Crystal record: AgCuF4 (P21/c)

The starting structure is that of AgF2 (Pbca), with 1/2 of the Ag replaced by Cu in one ordered arrangement.

The geometry is from PBE+D3(BJ) (GPAW, 600 eV cutoff) under symmetry constraints. Values from the machine-learned potential PET-MAD-S 1.6+D3(BJ) follow a separate relaxation.

Computing times, on virtual CPUs of a shared server
Method | k-points | One run
PBE+D3(BJ) (GPAW) | 5×5×4 | 4.7 min on 4 CPUs
MS2 (GPAW) | 5×5×4 | 18 min on 8 CPUs
PET-MAD-S 1.6+D3(BJ) | n/a | under 1 s on 1 CPU
One run is the wall time to compute the 12-atom cell from scratch, at fixed geometry with those k-points, plus any analysis of its bands, orbitals and charges, which differs between methods.

data_AgCuF4
_symmetry_space_group_name_H-M 'P21/c'
_symmetry_Int_Tables_number 14
_cell_length_a 5.078
_cell_length_b 5.453
_cell_length_c 5.729
_cell_angle_alpha 90
_cell_angle_beta 95.41
_cell_angle_gamma 90
loop_
_atom_site_label
_atom_site_fract_x
_atom_site_fract_y
_atom_site_fract_z
F1 0.305 0.8302 0.1087
F2 0.1603 0.2864 0.123
Cu1 0 0 0
Ag1 0.5 0 0.5

Cu has 4 F at 1.86 to 1.87 Å; Ag has 6 F at 2.17 to 2.54 Å.

Property | PBE+D3(BJ) | PET-MAD-S 1.6+D3(BJ)
Formation energy (eV/atom) | −1.238 | −1.519
Volume per atom (Å³) | 13.16 | 12.51
Bulk modulus (GPa) | n/a | 33

It has no band gap in PBE+D3(BJ). Local-orbital PBE+D3 in the program SIESTA has no result, as its relaxation didn't settle in 14 steps.

At 0 K, PET-MAD-S 1.6+D3(BJ) finds a vibration that is very soft or unstable.